Monoclinic Mn2CoNb2O8 from first principles

The starting structure is that of Mg2CoNb2O8 (C2/c), with Mg replaced by Mn.

VASP relaxed the atoms and the lattice in PBE+U, with PBE PAW potentials (O, Mn_pv, Co, Nb_pv), a 520 eV cutoff, Gaussian smearing of 0.05 eV, U = 3.9 eV on Mn d, U = 3.32 eV on Co d and 4×4×4 k-points along the computed cell's own vectors. r2SCAN was run once at that geometry, with no U, from the same starting spins. The spins are collinear and spin–orbit coupling is left out, so no moment has an orbital part. An atom's moment is the part within a sphere round it, so the atoms' moments needn't add up to the cell's. In a test, such moments on V to Ni lay typically 0.2 to 0.4 μB from measured ordered moments. In a test, a search of spin orders like the one below ended with antiparallel spins for three in four known antiferromagnets, and with parallel ones for seven in eight ferromagnets.

Computing times, on virtual CPUs of a shared server
Method | k-points | Work | Runs | Total CPU time
PBE+U (VASP) | 4×4×4 | 1 cell of 26 atoms, relaxed | 6 | 12 h
r2SCAN (VASP) | 4×4×4 | 1 cell of 26 atoms, fixed geometry | 1 | 4.7 h
A total includes any relaxation, mostly from another method's geometry, and further runs for band edges, spin states, other properties or references, whose cells and meshes can differ.

The PBE+U formation energy is against the pure elements, each relaxed by the same method but with no U on Mn or Co. It includes the fitted corrections of Wang et al. (2021) that the Materials Project uses: −0.687 eV for each O, −1.668 eV for each Mn and −1.638 eV for each Co. In a test on known compounds, such values lay typically 0.05 eV per atom from measured enthalpies, and over 0.18 in one case of ten. It doesn't show whether the crystal is stable against other compounds.

Net spin moment of the 26-atom cell: PBE+U gives 0.00 μB, r2SCAN gives 0.01 μB
Formation energy: PBE+U gives −2.474 eV/atom
Volume: PBE+U gives 12.02 Å³ per atom

In PBE+U the state given has antiparallel spins that cancel, and a gap at the computed k-points. Its spins started with sizes of 5 μB on Mn and 4 μB on Co. The crystal was first relaxed from a start with parallel spins, and two other patterns of signs were then tried at that geometry. The lower lay 8 meV per atom of Co or Mn below the first state, so it was relaxed in its turn and is the one given. The first had parallel spins, with a net moment of 26.00 μB for this cell. So small a difference leaves the true order open. The relaxation kept the symmetry of the atoms and their starting spins. Any distortions of under 0.02 Å were then averaged out.

The crystal is monoclinic (C2/c). Its 26-atom cell in extended XYZ format, in Å:
26
Lattice="9.6446 -3.0665 0.0563 9.6446 3.0665 0.0563 0.0238 0 5.2822" pbc="T T T"
O 10.994 2.359 4.912
O 8.331 2.359 3.124
O 8.319 -2.359 0.483
O 10.982 -2.359 2.27
O 10.753 0.787 2.254
O 8.548 0.787 0.499
O 8.559 -0.787 3.141
O 10.765 -0.787 4.895
O 3.523 -0.586 2.846
O 15.802 -0.586 5.189
O 13.279 -0.904 3.378
O 6.046 -0.904 4.658
O 6.034 0.904 2.017
O 13.267 0.904 0.737
O 3.511 0.586 0.205
O 15.79 0.586 2.548
Mn 5.343 -0.933 1.355
Mn 13.958 -0.933 1.399
Mn 13.97 0.933 4.04
Mn 5.355 0.933 3.996
Co 9.65 -0.89 1.377
Co 9.662 0.89 4.018
Nb 11.813 2.069 1.413
Nb 7.488 2.069 1.341
Nb 7.499 -2.069 3.982
Nb 11.825 -2.069 4.054

Spin moments in μB, in the same order of atoms:
PBE+U: 0.02 0.02 −0.02 −0.02 0.00 0.00 0.00 0.00 −0.01 −0.01 −0.01 −0.01 0.01 0.01 0.01 0.01 4.57 4.57 −4.57 −4.57 −2.74 2.74 −0.01 −0.01 0.01 0.01
r2SCAN: 0.02 0.02 −0.02 −0.02 0.01 0.01 0.00 0.00 −0.02 −0.02 −0.02 −0.02 0.03 0.03 0.02 0.02 4.46 4.46 −4.46 −4.46 −2.70 2.70 −0.01 −0.01 0.01 0.01